Relaxed structures: ScInAl2O6

In ScInAl2O6, every Sc atom was replaced by Ga or Y. Each began in the structure of ScInAl2O6, and the atoms and the lattice relaxed within its symmetry.

YInAl2O6 (P-3m1), held on the lattice of ScInAl2O6, relaxed in PBEsol (VASP):
{"group": "P-3m1", "cell": {"a": 3.241, "c": 11.7}, "sites": [["Al", "2d", "1/3", "2/3", 0.7514], ["In", "1a", 0, 0, 0], ["O", "2c", 0, 0, 0.2495], ["O", "2d", "1/3", "2/3", 0.5954], ["O", "2d", "1/3", "2/3", 0.9092], ["Y", "1b", 0, 0, 0.5]]}
